Relaxed structures: Al4P2AsSb

Hydrostatic pressure was applied to Al4P2AsSb. The atoms and the lattice relaxed at each pressure.

Al4P2AsSb (Pmm2), relaxed in r2SCAN (VASP):
{"group": "Pmm2", "cell": {"a": 4.026, "b": 8.063, "c": 5.691}, "sites": [["Al", "1a", 0, 0, 0.2495], ["Al", "1b", 0, 0.5, 0.2883], ["Al", "2h", 0.5, 0.2353, 0.7317], ["As", "1c", 0.5, 0, 0.0005], ["P", "2g", 0, 0.241, 0.4996], ["Sb", "1d", 0.5, 0.5, 0.9989]]}

Al4P2AsSb (Pmm2), at 0.5 GPa, relaxed in r2SCAN (VASP):
{"group": "Pmm2", "cell": {"a": 4.018, "b": 8.046, "c": 5.678}, "sites": [["Al", "1a", 0, 0, 0.2495], ["Al", "1b", 0, 0.5, 0.2886], ["Al", "2h", 0.5, 0.2353, 0.7317], ["As", "1c", 0.5, 0, 0.0006], ["P", "2g", 0, 0.241, 0.4996], ["Sb", "1d", 0.5, 0.5, 0.9989]]}

Al4P2AsSb (Pmm2), at 0.5 GPa, relaxed in PBEsol (VASP):
{"group": "Pmm2", "cell": {"a": 4.016, "b": 8.043, "c": 5.669}, "sites": [["Al", "1a", 0, 0, 0.2498], ["Al", "1b", 0, 0.5, 0.2891], ["Al", "2h", 0.5, 0.2354, 0.7312], ["As", "1c", 0.5, 0, 0.0008], ["P", "2g", 0, 0.2409, 0.4996], ["Sb", "1d", 0.5, 0.5, 0.9987]]}

Al4P2AsSb (Pmm2), at 1 GPa, relaxed in r2SCAN (VASP):
{"group": "Pmm2", "cell": {"a": 4.009, "b": 8.03, "c": 5.666}, "sites": [["Al", "1a", 0, 0, 0.2494], ["Al", "1b", 0, 0.5, 0.2888], ["Al", "2h", 0.5, 0.2353, 0.7316], ["As", "1c", 0.5, 0, 0.0006], ["P", "2g", 0, 0.2409, 0.4996], ["Sb", "1d", 0.5, 0.5, 0.9988]]}

Al4P2AsSb (Pmm2), at 1 GPa, relaxed in PBEsol (VASP):
{"group": "Pmm2", "cell": {"a": 4.008, "b": 8.026, "c": 5.656}, "sites": [["Al", "1a", 0, 0, 0.2497], ["Al", "1b", 0, 0.5, 0.2893], ["Al", "2h", 0.5, 0.2354, 0.7311], ["As", "1c", 0.5, 0, 0.0009], ["P", "2g", 0, 0.2409, 0.4996], ["Sb", "1d", 0.5, 0.5, 0.9986]]}

Al4P2AsSb (Pmm2), at 1.5 GPa, relaxed in r2SCAN (VASP):
{"group": "Pmm2", "cell": {"a": 4.001, "b": 8.014, "c": 5.654}, "sites": [["Al", "1a", 0, 0, 0.2494], ["Al", "1b", 0, 0.5, 0.289], ["Al", "2h", 0.5, 0.2352, 0.7315], ["As", "1c", 0.5, 0, 0.0007], ["P", "2g", 0, 0.2409, 0.4996], ["Sb", "1d", 0.5, 0.5, 0.9987]]}

Al4P2AsSb (Pmm2), at 1.5 GPa, relaxed in PBEsol (VASP):
{"group": "Pmm2", "cell": {"a": 3.999, "b": 8.009, "c": 5.643}, "sites": [["Al", "1a", 0, 0, 0.2497], ["Al", "1b", 0, 0.5, 0.2895], ["Al", "2h", 0.5, 0.2353, 0.7311], ["As", "1c", 0.5, 0, 0.001], ["P", "2g", 0, 0.2408, 0.4996], ["Sb", "1d", 0.5, 0.5, 0.9986]]}

Al4P2AsSb (Pmm2), at 2 GPa, relaxed in r2SCAN (VASP):
{"group": "Pmm2", "cell": {"a": 3.993, "b": 7.998, "c": 5.643}, "sites": [["Al", "1a", 0, 0, 0.2493], ["Al", "1b", 0, 0.5, 0.2892], ["Al", "2h", 0.5, 0.2352, 0.7315], ["As", "1c", 0.5, 0, 0.0008], ["P", "2g", 0, 0.2408, 0.4996], ["Sb", "1d", 0.5, 0.5, 0.9987]]}
